Relaxed structures: HfZr3O8

One point defect at a time was put into HfZr3O8: O vacancy (site 3 of 6); Cu interstitial. The perfect cell has 24 atoms. Its lattice was held, and the atoms relaxed.

A neutral O vacancy (site 3 of 6) in HfZr3O8 (Pmm2), 24-atom cell, relaxed in PBE (Quantum ESPRESSO):
23
Lattice="-3.6156 0 -5.2711 3.6156 0 -5.2711 0 -7.2289 0" pbc="T T T"
O -0.009 -5.404 -8.93
O -0.009 -1.825 -8.93
Zr 1.808 -5.464 -7.868
Zr 1.808 -1.765 -7.868
O -1.808 -3.614 -6.894
O 1.808 -3.614 -6.895
O -1.808 0 -6.862
O 0.09 -5.445 -6.294
O 0.09 -1.784 -6.294
Hf 0.015 -3.614 -5.279
Hf 3.6 -3.614 -5.279
Zr -3.599 0 -5.254
Zr -0.017 0 -5.254
O -1.808 -3.614 -4.329
O 1.808 0 -4.302
O 1.808 -3.614 -4.249
O -1.808 0 -4.146
O 0.009 -5.404 -3.659
O 0.009 -1.825 -3.659
Zr 1.808 -5.417 -2.664
Zr 1.808 -1.812 -2.664
O -0.09 -5.445 -1.023
O -0.09 -1.784 -1.023

A neutral Cu interstitial in HfZr3O8 (Pmm2), 24-atom cell, spin-polarized, relaxed in PBE (Quantum ESPRESSO):
25
Lattice="-3.6156 0 -5.2711 3.6156 0 -5.2711 0 -7.2289 0" pbc="T T T"
Zr 0 0 -10.479
O 0.005 -5.588 -8.972
O -0.005 -1.641 -8.972
Cu 0 -3.614 -8.139
O -1.969 -3.616 -7.16
O 1.969 -3.613 -7.16
O -1.707 -7.213 -6.777
O 1.707 -0.016 -6.777
O 0.02 -5.357 -6.388
O -0.02 -1.872 -6.388
Zr 0 0 -5.423
Hf 0 -3.614 -5.247
O -1.921 -3.587 -4.505
O 1.921 -3.642 -4.505
O 1.748 -7.223 -4.22
O -1.748 -0.006 -4.22
O -0.016 -5.267 -3.825
O 0.016 -1.962 -3.825
Zr -1.722 -5.573 -2.697
Zr 1.705 -5.552 -2.725
Zr -1.705 -1.677 -2.725
Zr 1.722 -1.656 -2.697
O -0.004 -5.512 -1.155
O 0.004 -1.717 -1.155
Hf 0 -3.614 -0.366
